Relaxed structures: Ta3VO10

Biaxial strain was applied to Ta3VO10 in the (001) plane. Positive strain is tensile. Indices refer to the conventional cell of the ordered crystal (Pm). The atoms and the rest of the lattice relaxed, so that the only stress is the imposed one.

Ta3VO10 (Pm), -1.6% biaxial strain in the (001) plane, relaxed in PBEsol (VASP):
{"group": "Pm", "cell": {"a": 3.817, "b": 3.73, "c": 12.875, "beta": 90.37}, "sites": [["O", "1a", 0.0051, 0, 0.3102], ["O", "1a", 0.008, 0, 0.6978], ["O", "1a", 0.4995, 0, 0.8505], ["O", "1a", 0.5017, 0, 0.1329], ["O", "1a", 0.9983, 0, 0.9892], ["O", "1b", 0.0029, 0.5, 0.1831], ["O", "1b", 0.0099, 0.5, 0.5047], ["O", "1b", 0.506, 0.5, 0.3488], ["O", "1b", 0.5168, 0.5, 0.6477], ["O", "1b", 0.9968, 0.5, 0.8229], ["Ta", "1a", 0.0015, 0, 0.1402], ["Ta", "1b", 0.0063, 0.5, 0.3594], ["Ta", "1b", 0.0257, 0.5, 0.6563], ["V", "1a", 0.9216, 0, 0.8562]]}

Ta3VO10 (Pm), -0.8% biaxial strain in the (001) plane, relaxed in PBEsol (VASP):
{"group": "Pm", "cell": {"a": 3.848, "b": 3.76, "c": 12.794, "beta": 90.34}, "sites": [["O", "1a", 0.0047, 0, 0.3107], ["O", "1a", 0.0075, 0, 0.6965], ["O", "1a", 0.5005, 0, 0.8498], ["O", "1a", 0.5018, 0, 0.136], ["O", "1a", 0.998, 0, 0.9888], ["O", "1b", 0.0028, 0.5, 0.1819], ["O", "1b", 0.0094, 0.5, 0.5045], ["O", "1b", 0.5057, 0.5, 0.3498], ["O", "1b", 0.5178, 0.5, 0.6506], ["O", "1b", 0.9943, 0.5, 0.8232], ["Ta", "1a", 0.0013, 0, 0.1399], ["Ta", "1b", 0.0059, 0.5, 0.3578], ["Ta", "1b", 0.032, 0.5, 0.6561], ["V", "1a", 0.9184, 0, 0.8545]]}

Ta3VO10 (Pm), +0.8% biaxial strain in the (001) plane, relaxed in PBEsol (VASP) (doubtful: the cells may differ in a second way, such as a distortion that only some of them made, so their differences needn't come from the stated change):
{"group": "Pm", "cell": {"a": 3.91, "b": 3.821, "c": 12.64, "beta": 90.36}, "sites": [["O", "1a", 0.0009, 0, 0.9881], ["O", "1a", 0.0039, 0, 0.312], ["O", "1a", 0.0103, 0, 0.6944], ["O", "1a", 0.504, 0, 0.1389], ["O", "1a", 0.5057, 0, 0.8489], ["O", "1b", 0.004, 0.5, 0.18], ["O", "1b", 0.0087, 0.5, 0.5044], ["O", "1b", 0.5014, 0.5, 0.3501], ["O", "1b", 0.5216, 0.5, 0.6537], ["O", "1b", 0.9924, 0.5, 0.8236], ["Ta", "1a", 0.998, 0, 0.1405], ["Ta", "1b", 0.0487, 0.5, 0.6571], ["Ta", "1b", 0.9847, 0.5, 0.3559], ["V", "1a", 0.9157, 0, 0.8523]]}

Ta3VO10 (Pm), +1.6% biaxial strain in the (001) plane, relaxed in PBEsol (VASP):
{"group": "Pm", "cell": {"a": 3.941, "b": 3.851, "c": 12.547, "beta": 90.0}, "sites": [["O", "1a", 0.0056, 0, 0.6874], ["O", "1a", 0.0106, 0, 0.3065], ["O", "1a", 0.4885, 0, 0.8596], ["O", "1a", 0.5038, 0, 0.1513], ["O", "1a", 0.9942, 0, 0.0115], ["O", "1b", 0.0123, 0.5, 0.496], ["O", "1b", 0.5144, 0.5, 0.6509], ["O", "1b", 0.5214, 0.5, 0.3452], ["O", "1b", 0.9872, 0.5, 0.1761], ["O", "1b", 0.9962, 0.5, 0.8211], ["Ta", "1a", 0.9582, 0, 0.8584], ["Ta", "1b", 0.0435, 0.5, 0.6455], ["Ta", "1b", 0.0542, 0.5, 0.3423], ["V", "1a", 0.9099, 0, 0.1483]]}

Ta3VO10 (Pm), +1.6% biaxial strain in the (001) plane, other dimensions held, relaxed in PBEsol (VASP):
{"group": "Pm", "cell": {"a": 3.941, "b": 3.851, "c": 12.715, "beta": 90.23}, "sites": [["O", "1a", 0.0042, 0, 0.3118], ["O", "1a", 0.0096, 0, 0.6942], ["O", "1a", 0.4915, 0, 0.1396], ["O", "1a", 0.5081, 0, 0.8491], ["O", "1a", 0.9943, 0, 0.9888], ["O", "1b", 0.0114, 0.5, 0.5038], ["O", "1b", 0.5108, 0.5, 0.3499], ["O", "1b", 0.518, 0.5, 0.6537], ["O", "1b", 0.9908, 0.5, 0.8226], ["O", "1b", 0.9971, 0.5, 0.1798], ["Ta", "1a", 0.9631, 0, 0.1414], ["Ta", "1b", 0.0376, 0.5, 0.3556], ["Ta", "1b", 0.049, 0.5, 0.657], ["V", "1a", 0.9146, 0, 0.8528]]}
